Crystal record: Ti2NbS5Se (P3m1)

Ti2NbS5Se was derived from Hf2NbS5Se (P3m1; itself made from HfS2 by substitution) by replacing Hf by Ti.

Method
r2SCAN+D3(BJ): meta-GGA DFT (VASP), gave the structure
PBE+D3(BJ): plane-wave DFT (VASP), relaxed for itself

Computing times, on virtual CPUs of a shared server
Method | k-points | One run
r2SCAN+D3(BJ) (VASP) | 10×10×2 | not given
r2SCAN+D3(BJ) (GPAW) | 10×10×2 | 10 min on 8 CPUs
PBE+D3(BJ) (VASP) | 10×10×2 | not given
One run is the wall time to compute the 9-atom cell from scratch, at fixed geometry with those k-points, plus any analysis of its bands, orbitals and charges, which differs between methods.

The density of states is a broadened average over interpolated bands, and can be 20% or more from the value at the Fermi level itself. The formation energy's elemental references include the S8 molecule.

Structure
data_Ti2NbS5Se
_symmetry_space_group_name_H-M 'P3m1'
_symmetry_Int_Tables_number 156
_cell_length_a 3.411
_cell_length_b 3.411
_cell_length_c 17.391
_cell_angle_alpha 90
_cell_angle_beta 90
_cell_angle_gamma 120
loop_
_atom_site_label
_atom_site_fract_x
_atom_site_fract_y
_atom_site_fract_z
S1 0.6667 0.3333 0.0757
S2 0 0 0.5879
S3 0.6667 0.3333 0.4258
S4 0 0 0.9142
S5 0.6667 0.3333 0.7493
Se1 0 0 0.2432
Nb1 0.3333 0.6667 0.3404
Ti1 0.3333 0.6667 0.9946
Ti2 0.3333 0.6667 0.6688

Properties
Property | r2SCAN+D3(BJ) | PBE+D3(BJ)
Formation energy (eV/atom) | −1.420 | −1.272
Volume per atom (Å³) | 19.47 | 18.43
Density of states at E_F (states/eV per atom) | 0.31 | 0.35

It has no band gap in r2SCAN+D3(BJ), and the states at the Fermi level are mainly Nb d and Ti d.